Monoclinic TiIrRh from first principles

TiIrRh was derived from TiIr2 (C2/m) by making a 2 + 2 superlattice of Ir and Rh (010) planes.

Method
The geometry is from r2SCAN (our DFT code, 500 eV cutoff) under symmetry constraints. Values from the hybrid HSE06 (our DFT code) and PBEsol (our DFT code) follow a separate relaxation.

Computing times, on virtual CPUs of a shared AMD EPYC server
Method | k-points | One run
r2SCAN (our DFT code) | 6×4×4 | 3 min on 2 CPUs
r2SCAN (VASP) | 6×4×4 | not given
PBEsol (our DFT code) | 6×4×4 | 85 s on 2 CPUs
HSE06 (our DFT code) | 6×4×4 | 2.3 min on 16 CPUs
One run is the wall time to compute the 24-atom cell from scratch, at fixed geometry with those k-points, plus any analysis of its bands, orbitals and charges, which differs between methods.

HSE06 tends to make a metal's bands too wide and its moments too large, so a GGA is often nearer to measurement. The density of states is a broadened average over interpolated bands, and can be 20% or more from the value at the Fermi level itself.

Structure
data_TiIrRh
_symmetry_space_group_name_H-M 'P2/c'
_symmetry_Int_Tables_number 13
_cell_length_a 5.387
_cell_length_b 7.762
_cell_length_c 8.554
_cell_angle_alpha 90
_cell_angle_beta 104.84
_cell_angle_gamma 90
loop_
_atom_site_label
_atom_site_fract_x
_atom_site_fract_y
_atom_site_fract_z
Ti1 0.1895 0.6235 0.1041
Ti2 0.1835 0.1268 0.1003
Rh1 0 0.3756 0.25
Ir1 0 0.1256 0.75
Rh2 0.5 0.3739 0.25
Ir2 0.5 0.1236 0.75
Rh3 0.3226 0.6257 0.4261
Ir3 0.6762 0.1244 0.073

Properties
Property | r2SCAN | HSE06 | PBEsol
Formation energy (eV/atom) | −0.770 | −0.870 | −0.714
Volume per atom (Å³) | 14.41 | 14.23 | 14.17
Bulk modulus (GPa) | n/a | n/a | 264
Density of states within 0.4 eV of E_F (states/eV per atom) | 0.64 | 0.45 | 0.69
Shear modulus (GPa) | n/a | n/a | 135
Debye temperature from elasticity (K) | n/a | n/a | 435

It has no band gap in r2SCAN, and the states at the Fermi level are mainly Rh d, Ti d and Ir d. It has none in HSE06 either.

Stability
At 0 K, PBEsol finds no imaginary vibration at the zone centre.